Relaxed structures: Ag2NiSn

In Ag2NiSn, every Ni atom was replaced by Co or Cu. Each began in the structure of Ag2NiSn, and the atoms and the lattice relaxed within its symmetry.

Ag2CuSn (Pm), relaxed in PBEsol:
{"group": "Pm", "cell": {"a": 5.026, "b": 4.588, "c": 5.833, "beta": 90.28}, "sites": [["Ag", "1a", 0.1512, 0, 0.7593], ["Ag", "1a", 0.1752, 0, 0.2474], ["Ag", "1a", 0.6828, 0, 0.5001], ["Ag", "1b", 0.8391, 0.5, 0.2363], ["Cu", "1b", 0.3275, 0.5, 0.9939], ["Cu", "1b", 0.8382, 0.5, 0.7596], ["Sn", "1a", 0.6559, 0, 0.9898], ["Sn", "1b", 0.3301, 0.5, 0.5137]]}
